Relaxed structures: In6GaBi

One point defect at a time was put into In6GaBi: Bi-on-Ga antisite; Ga interstitial. The perfect cell has 32 atoms. Its lattice was held, and the atoms relaxed.

A neutral Bi-on-Ga antisite in In6GaBi (P4/mmm), 32-atom cell, relaxed in r2SCAN:
{"group": "I4/mmm", "cell": {"a": 9.695, "c": 17.872}, "sites": [["Bi", "2a", 0, 0, 0], ["Bi", "4d", 0, 0.5, 0.25], ["Bi", "4e", 0, 0, 0.239], ["Ga", "2b", 0, 0, 0.5], ["Ga", "4c", 0, 0.5, 0], ["In", "8f", 0.25, 0.25, 0.25], ["In", "8h", 0.2466, 0.2466, 0.5], ["In", "16n", 0, 0.2431, 0.3801], ["In", "16n", 0, 0.2647, 0.1176]]}

A neutral Bi-on-Ga antisite in In6GaBi (P4/mmm), 32-atom cell, relaxed in PBEsol:
{"group": "I4/mmm", "cell": {"a": 9.64, "c": 17.548}, "sites": [["Bi", "2b", 0, 0, 0.5], ["Bi", "4d", 0, 0.5, 0.25], ["Bi", "4e", 0, 0, 0.2571], ["Ga", "2a", 0, 0, 0], ["Ga", "4c", 0, 0.5, 0], ["In", "8f", 0.25, 0.25, 0.25], ["In", "8h", 0.2471, 0.2471, 0], ["In", "16n", 0, 0.245, 0.1196], ["In", "16n", 0, 0.2619, 0.3814]]}

A neutral Ga interstitial in In6GaBi (P4/mmm), 32-atom cell, relaxed in r2SCAN:
{"group": "Imm2", "cell": {"a": 9.695, "b": 9.695, "c": 17.872}, "sites": [["Bi", "2a", 0, 0, 0.0237], ["Bi", "2a", 0, 0, 0.5289], ["Bi", "2b", 0, 0.5, 0.4968], ["Bi", "2b", 0, 0.5, 0.9576], ["Ga", "2a", 0, 0, 0.7488], ["Ga", "2b", 0, 0.5, 0.2635], ["Ga", "2b", 0, 0.5, 0.7778], ["Ga", "4d", 0, 0.1305, 0.2311], ["In", "4c", 0.2177, 0, 0.3706], ["In", "4c", 0.2371, 0.5, 0.3675], ["In", "4c", 0.2399, 0, 0.6508], ["In", "4c", 0.2491, 0, 0.1368], ["In", "4d", 0, 0.2016, 0.8797], ["In", "4d", 0, 0.246, 0.3792], ["In", "4d", 0, 0.2774, 0.6329], ["In", "4d", 0, 0.3213, 0.1149], ["In", "8e", 0.2247, 0.2586, 0.7565], ["In", "8e", 0.2498, 0.2555, 0.0044]]}

A neutral Ga interstitial in In6GaBi (P4/mmm), 32-atom cell, relaxed in PBEsol:
{"group": "Imm2", "cell": {"a": 9.64, "b": 9.64, "c": 17.548}, "sites": [["Bi", "2a", 0, 0, 0.024], ["Bi", "2a", 0, 0, 0.5139], ["Bi", "2b", 0, 0.5, 0.5072], ["Bi", "2b", 0, 0.5, 0.9585], ["Ga", "2a", 0, 0, 0.749], ["Ga", "2b", 0, 0.5, 0.262], ["Ga", "2b", 0, 0.5, 0.7706], ["Ga", "4d", 0, 0.1306, 0.2342], ["In", "4c", 0.2198, 0, 0.3649], ["In", "4c", 0.2373, 0, 0.6417], ["In", "4c", 0.2403, 0.5, 0.3752], ["In", "4c", 0.249, 0.5, 0.642], ["In", "4d", 0, 0.2089, 0.8775], ["In", "4d", 0, 0.2555, 0.3819], ["In", "4d", 0, 0.2648, 0.6355], ["In", "4d", 0, 0.3189, 0.1152], ["In", "8e", 0.2324, 0.2455, 0.7569], ["In", "8e", 0.248, 0.2536, 0.0047]]}
